Relaxed structures: Ba2Sr2Mg4Si3Ge

In Ba2Sr2Mg4Si3Ge, every Mg atom was replaced by Ca, Zn or Cd. Each began in the structure of Ba2Sr2Mg4Si3Ge, and the atoms and the lattice relaxed within its symmetry.

Ba2Sr2Mg4Si3Ge (I4mm), relaxed in GAM (VASP):
{"group": "I4mm", "cell": {"a": 6.511, "c": 15.541}, "sites": [["Ba", "2a", 0, 0, 0.4908], ["Ba", "2a", 0, 0, 0.9895], ["Ge", "2a", 0, 0, 0.2134], ["Mg", "8c", 0.2477, 0.2477, 0.829], ["Si", "2a", 0, 0, 0.7195], ["Si", "4b", 0, 0.5, 0.4341], ["Sr", "4b", 0, 0.5, 0.1744]]}

Ba2Sr2Mg4Si3Ge (I4mm), relaxed in r2SCAN+SOC (our DFT code):
{"group": "I4mm", "cell": {"a": 6.505, "c": 15.472}, "sites": [["Ba", "2a", 0, 0, 0.5002], ["Ba", "2a", 0, 0, 0.9998], ["Ge", "2a", 0, 0, 0.2212], ["Mg", "8c", 0.2495, 0.2495, 0.8283], ["Si", "2a", 0, 0, 0.7231], ["Si", "4b", 0, 0.5, 0.4315], ["Sr", "4b", 0, 0.5, 0.1626]]}

Ba2Sr2Mg4Si3Ge (I4mm), relaxed in LDA (SIESTA):
{"group": "I4mm", "cell": {"a": 6.383, "c": 15.205}, "sites": [["Ba", "2a", 0, 0, 0.0004], ["Ba", "2a", 0, 0, 0.5007], ["Ge", "2a", 0, 0, 0.2187], ["Mg", "8c", 0.2494, 0.2494, 0.8284], ["Si", "2a", 0, 0, 0.7205], ["Si", "4b", 0, 0.5, 0.4348], ["Sr", "4b", 0, 0.5, 0.1612]]}

Ba2Sr2Ca4Si3Ge (I4mm), relaxed in PBEsol (our DFT code):
{"group": "I4mm", "cell": {"a": 6.975, "c": 15.503}, "sites": [["Ba", "2a", 0, 0, 0.0103], ["Ba", "2a", 0, 0, 0.5109], ["Ca", "8c", 0.2497, 0.2497, 0.8287], ["Ge", "2a", 0, 0, 0.2165], ["Si", "2a", 0, 0, 0.7173], ["Si", "4b", 0, 0.5, 0.4419], ["Sr", "4b", 0, 0.5, 0.1463]]}

Ba2Sr2Ca4Si3Ge (I4mm), relaxed in GAM (VASP):
{"group": "I4mm", "cell": {"a": 7.132, "c": 15.802}, "sites": [["Ba", "2a", 0, 0, 0.0056], ["Ba", "2a", 0, 0, 0.5109], ["Ca", "8c", 0.2485, 0.2485, 0.8298], ["Ge", "2a", 0, 0, 0.211], ["Si", "2a", 0, 0, 0.7179], ["Si", "4b", 0, 0.5, 0.4427], ["Sr", "4b", 0, 0.5, 0.148]]}

Ba2Sr2Ca4Si3Ge (I4mm), relaxed in r2SCAN+SOC (our DFT code):
{"group": "I4mm", "cell": {"a": 7.085, "c": 15.625}, "sites": [["Ba", "2a", 0, 0, 0.0104], ["Ba", "2a", 0, 0, 0.5107], ["Ca", "8c", 0.2498, 0.2498, 0.8285], ["Ge", "2a", 0, 0, 0.2183], ["Si", "2a", 0, 0, 0.7188], ["Si", "4b", 0, 0.5, 0.4407], ["Sr", "4b", 0, 0.5, 0.1463]]}

Ba2Sr2Ca4Si3Ge (I4mm), relaxed in HSE06 (our DFT code):
{"group": "I4mm", "cell": {"a": 7.09, "c": 15.679}, "sites": [["Ba", "2a", 0, 0, 0.0101], ["Ba", "2a", 0, 0, 0.5109], ["Ca", "8c", 0.2497, 0.2497, 0.8286], ["Ge", "2a", 0, 0, 0.2174], ["Si", "2a", 0, 0, 0.7184], ["Si", "4b", 0, 0.5, 0.4412], ["Sr", "4b", 0, 0.5, 0.1462]]}

Ba2Sr2Ca4Si3Ge (I4mm), relaxed in LDA (SIESTA):
{"group": "I4mm", "cell": {"a": 6.864, "c": 15.449}, "sites": [["Ba", "2a", 0, 0, 0.0098], ["Ba", "2a", 0, 0, 0.51], ["Ca", "8c", 0.2497, 0.2497, 0.8285], ["Ge", "2a", 0, 0, 0.2157], ["Si", "2a", 0, 0, 0.7161], ["Si", "4b", 0, 0.5, 0.4427], ["Sr", "4b", 0, 0.5, 0.1475]]}

Ba2Sr2Zn4Si3Ge (I4mm), relaxed in PBEsol (our DFT code):
{"group": "I4mm", "cell": {"a": 6.209, "c": 14.771}, "sites": [["Ba", "2a", 0, 0, 0.4905], ["Ba", "2a", 0, 0, 0.9917], ["Ge", "2a", 0, 0, 0.2276], ["Si", "2a", 0, 0, 0.7304], ["Si", "4b", 0, 0.5, 0.4216], ["Sr", "4b", 0, 0.5, 0.1746], ["Zn", "8c", 0.2472, 0.2472, 0.8283]]}

Ba2Sr2Zn4Si3Ge (I4mm), relaxed in GAM (VASP):
{"group": "I4mm", "cell": {"a": 6.316, "c": 15.054}, "sites": [["Ba", "2a", 0, 0, 0.4807], ["Ba", "2a", 0, 0, 0.9854], ["Ge", "2a", 0, 0, 0.2223], ["Si", "2a", 0, 0, 0.7285], ["Si", "4b", 0, 0.5, 0.4207], ["Sr", "4b", 0, 0.5, 0.1858], ["Zn", "8c", 0.2421, 0.2421, 0.829]]}

Ba2Sr2Zn4Si3Ge (I4mm), relaxed in r2SCAN+SOC (our DFT code):
{"group": "I4mm", "cell": {"a": 6.281, "c": 15.012}, "sites": [["Ba", "2a", 0, 0, 0.4901], ["Ba", "2a", 0, 0, 0.9918], ["Ge", "2a", 0, 0, 0.228], ["Si", "2a", 0, 0, 0.7309], ["Si", "4b", 0, 0.5, 0.4201], ["Sr", "4b", 0, 0.5, 0.1761], ["Zn", "8c", 0.2469, 0.2469, 0.8282]]}

Ba2Sr2Zn4Si3Ge (I4mm), relaxed in HSE06 (our DFT code):
{"group": "I4mm", "cell": {"a": 6.282, "c": 15.112}, "sites": [["Ba", "2a", 0, 0, 0.4908], ["Ba", "2a", 0, 0, 0.992], ["Ge", "2a", 0, 0, 0.2266], ["Si", "2a", 0, 0, 0.7292], ["Si", "4b", 0, 0.5, 0.4229], ["Sr", "4b", 0, 0.5, 0.1741], ["Zn", "8c", 0.2474, 0.2474, 0.8284]]}

Ba2Sr2Zn4Si3Ge (I4mm), relaxed in LDA (SIESTA):
{"group": "I4mm", "cell": {"a": 6.109, "c": 14.702}, "sites": [["Ba", "2a", 0, 0, 0.4916], ["Ba", "2a", 0, 0, 0.994], ["Ge", "2a", 0, 0, 0.2274], ["Si", "2a", 0, 0, 0.7291], ["Si", "4b", 0, 0.5, 0.4221], ["Sr", "4b", 0, 0.5, 0.1733], ["Zn", "8c", 0.246, 0.246, 0.8283]]}

Ba2Sr2Cd4Si3Ge (I4mm), relaxed in PBEsol (our DFT code):
{"group": "I4mm", "cell": {"a": 6.406, "c": 15.341}, "sites": [["Ba", "2a", 0, 0, 0.4968], ["Ba", "2a", 0, 0, 0.9963], ["Cd", "8c", 0.2491, 0.2491, 0.8286], ["Ge", "2a", 0, 0, 0.2153], ["Si", "2a", 0, 0, 0.7192], ["Si", "4b", 0, 0.5, 0.4353], ["Sr", "4b", 0, 0.5, 0.1668]]}

Ba2Sr2Cd4Si3Ge (I4mm), relaxed in GAM (VASP):
{"group": "I4mm", "cell": {"a": 6.521, "c": 15.738}, "sites": [["Ba", "2a", 0, 0, 0.4916], ["Ba", "2a", 0, 0, 0.9904], ["Cd", "8c", 0.247, 0.247, 0.8295], ["Ge", "2a", 0, 0, 0.2068], ["Si", "2a", 0, 0, 0.717], ["Si", "4b", 0, 0.5, 0.4356], ["Sr", "4b", 0, 0.5, 0.1756]]}

Ba2Sr2Cd4Si3Ge (I4mm), relaxed in r2SCAN+SOC (our DFT code):
{"group": "I4mm", "cell": {"a": 6.501, "c": 15.529}, "sites": [["Ba", "2a", 0, 0, 0.4963], ["Ba", "2a", 0, 0, 0.9961], ["Cd", "8c", 0.249, 0.249, 0.8285], ["Ge", "2a", 0, 0, 0.2156], ["Si", "2a", 0, 0, 0.7193], ["Si", "4b", 0, 0.5, 0.4345], ["Sr", "4b", 0, 0.5, 0.168]]}

Ba2Sr2Cd4Si3Ge (I4mm), relaxed in HSE06 (our DFT code):
{"group": "I4mm", "cell": {"a": 6.497, "c": 15.592}, "sites": [["Ba", "2a", 0, 0, 0.4965], ["Ba", "2a", 0, 0, 0.9961], ["Cd", "8c", 0.249, 0.249, 0.8286], ["Ge", "2a", 0, 0, 0.2157], ["Si", "2a", 0, 0, 0.7192], ["Si", "4b", 0, 0.5, 0.435], ["Sr", "4b", 0, 0.5, 0.1671]]}

Ba2Sr2Cd4Si3Ge (I4mm), relaxed in LDA (SIESTA):
{"group": "I4mm", "cell": {"a": 6.338, "c": 15.196}, "sites": [["Ba", "2a", 0, 0, 0.4969], ["Ba", "2a", 0, 0, 0.9967], ["Cd", "8c", 0.249, 0.249, 0.8284], ["Ge", "2a", 0, 0, 0.2149], ["Si", "2a", 0, 0, 0.7186], ["Si", "4b", 0, 0.5, 0.4358], ["Sr", "4b", 0, 0.5, 0.1669]]}

Ba2Sr2Cd4Si3Ge (I4mm), held on the lattice of Ba2Sr2Mg4Si3Ge, relaxed in r2SCAN (our DFT code):
{"group": "I4mm", "cell": {"a": 6.505, "c": 15.472}, "sites": [["Ba", "2a", 0, 0, 0.4964], ["Ba", "2a", 0, 0, 0.9961], ["Cd", "8c", 0.249, 0.249, 0.8285], ["Ge", "2a", 0, 0, 0.2156], ["Si", "2a", 0, 0, 0.7192], ["Si", "4b", 0, 0.5, 0.4348], ["Sr", "4b", 0, 0.5, 0.1676]]}

Ba2Sr2Cd4Si3Ge (I4mm), held on the lattice of Ba2Sr2Mg4Si3Ge, relaxed in PBEsol (our DFT code):
{"group": "I4mm", "cell": {"a": 6.437, "c": 15.301}, "sites": [["Ba", "2a", 0, 0, 0.4964], ["Ba", "2a", 0, 0, 0.996], ["Cd", "8c", 0.2491, 0.2491, 0.8286], ["Ge", "2a", 0, 0, 0.2155], ["Si", "2a", 0, 0, 0.7193], ["Si", "4b", 0, 0.5, 0.4353], ["Sr", "4b", 0, 0.5, 0.167]]}

Ba2Sr2Cd4Si3Ge (I4mm), held on the lattice of Ba2Sr2Mg4Si3Ge, relaxed in GAM (VASP):
{"group": "I4mm", "cell": {"a": 6.511, "c": 15.542}, "sites": [["Ba", "2a", 0, 0, 0.4924], ["Ba", "2a", 0, 0, 0.9906], ["Cd", "8c", 0.2472, 0.2472, 0.8294], ["Ge", "2a", 0, 0, 0.2069], ["Si", "2a", 0, 0, 0.7168], ["Si", "4b", 0, 0.5, 0.4368], ["Sr", "4b", 0, 0.5, 0.1741]]}

Ba2Sr2Cd4Si3Ge (I4mm), held on the lattice of Ba2Sr2Mg4Si3Ge, relaxed in r2SCAN+SOC (our DFT code):
{"group": "I4mm", "cell": {"a": 6.505, "c": 15.471}, "sites": [["Ba", "2a", 0, 0, 0.4964], ["Ba", "2a", 0, 0, 0.9961], ["Cd", "8c", 0.249, 0.249, 0.8285], ["Ge", "2a", 0, 0, 0.2156], ["Si", "2a", 0, 0, 0.7193], ["Si", "4b", 0, 0.5, 0.4347], ["Sr", "4b", 0, 0.5, 0.1677]]}

Ba2Sr2Cd4Si3Ge (I4mm), held on the lattice of Ba2Sr2Mg4Si3Ge, relaxed in HSE06 (our DFT code):
{"group": "I4mm", "cell": {"a": 6.498, "c": 15.493}, "sites": [["Ba", "2a", 0, 0, 0.4967], ["Ba", "2a", 0, 0, 0.9962], ["Cd", "8c", 0.249, 0.249, 0.8286], ["Ge", "2a", 0, 0, 0.2157], ["Si", "2a", 0, 0, 0.7191], ["Si", "4b", 0, 0.5, 0.4355], ["Sr", "4b", 0, 0.5, 0.1666]]}

Ba2Sr2Cd4Si3Ge (I4mm), held on the lattice of Ba2Sr2Mg4Si3Ge, relaxed in LDA (SIESTA):
{"group": "I4mm", "cell": {"a": 6.384, "c": 15.204}, "sites": [["Ba", "2a", 0, 0, 0.4962], ["Ba", "2a", 0, 0, 0.9961], ["Cd", "8c", 0.2489, 0.2489, 0.8284], ["Ge", "2a", 0, 0, 0.2152], ["Si", "2a", 0, 0, 0.7189], ["Si", "4b", 0, 0.5, 0.4354], ["Sr", "4b", 0, 0.5, 0.1677]]}
